Relaxed structures: TiVSi4

Films of TiVSi4 with (110) faces were cut to different thicknesses. Each has the bulk's composition, and bare surfaces. Indices refer to the conventional cell of the ordered crystal (F222). The in-plane lattice was held at the bulk's, and all atoms relaxed.

The (110) surface of TiVSi4 (F222), 6.1 Å film, relaxed in PBEsol (Quantum ESPRESSO):
18
Lattice="8.3997 0 0 0 4.6424 0 0 0 18.3515" pbc="T T F"
Si 4.511 2.086 6.619
Si 1.879 4.391 6.637
Ti 8.321 1.194 7.127
V 6.296 3.486 7.374
Si 2.146 2.201 7.729
Si 4.118 4.578 7.718
Si 0.057 3.492 8.438
Si 6.27 1.152 8.46
V 2.146 0.007 9.176
Ti 4.155 2.328 9.176
Si 0.057 1.164 9.913
Si 6.27 3.505 9.891
Si 4.118 0.078 10.634
Si 2.146 2.456 10.623
V 6.296 1.17 10.978
Ti 8.321 3.463 11.224
Si 1.879 0.265 11.715
Si 4.511 2.57 11.732
